Triclinic TaNb2MoAs4 from first principles

TaNb2MoAs4 was derived from NbAs (I41md) by making a 2 + 2 superlattice of Nb and Mo (110) planes, then replacing 50% of the Mo by Ta in an ordered pattern.

How was it computed?
r2SCAN: meta-GGA DFT, gave the structure
HSE06: hybrid DFT, relaxed for itself
PBEsol: plane-wave DFT, relaxed for itself

Computing times, on virtual CPUs of a shared AMD EPYC server
Method | k-points | One run
r2SCAN | 9×8×7 | 3.1 min on 2 CPUs
PBEsol | 9×8×7 | 3.4 min on 1 CPU
r2SCAN+SOC | 9×8×7 | 2.3 min on 8 CPUs
HSE06 | 9×8×7 | 3.1 min on 12 CPUs
One run is the wall time to compute the 8-atom cell from scratch, at fixed geometry with those k-points, plus any analysis of its bands, orbitals and charges, which differs between methods.

HSE06 tends to make a metal's bands too wide and its moments too large, so a GGA is often nearer to measurement. The density of states is a broadened average over interpolated bands, and can be 20% or more from the value at the Fermi level itself.

What does the calculation predict?
Property | Method and value
Formation energy (eV/atom) | r2SCAN gives −0.616, HSE06 gives −0.677, PBEsol gives −0.593
Volume per atom (Å³) | r2SCAN gives 17.14, HSE06 gives 16.83, PBEsol gives 16.76
Bulk modulus (GPa) | r2SCAN gives 181, PBEsol gives 186
Density of states within 0.4 eV of E_F (states/eV per atom) | r2SCAN gives 0.38, HSE06 gives 0.33, PBEsol gives 0.39
Shear modulus (GPa) | r2SCAN gives 102, PBEsol gives 102
Debye temperature from elasticity (K) | r2SCAN gives 428, PBEsol gives 425

It has no band gap in r2SCAN, and the states at the Fermi level are mainly Nb d and Mo d. It has none in HSE06 either.

What is known of its stability?
At 0 K, PBEsol finds no imaginary vibration at the zone centre.

Where are the atoms?
The crystal is triclinic (P1). Its primitive cell in POSCAR format:
TaNb2MoAs4
1.0
-4.8576 0.0002 0.0199
0.0198 0.0007 -4.8572
2.4291 -5.8129 -0.0092
As Ta Nb Mo
4 1 2 1
Direct
0.4157 0.9979 0.8329
0.9173 0.5021 0.8327
0.4169 0.7501 0.3368
0.919 0.2497 0.3357
0.0009 0.0001 0.9976
0.4974 0.5 0.9985
0.4985 0.2496 0.4956
0.9983 0.7506 0.4982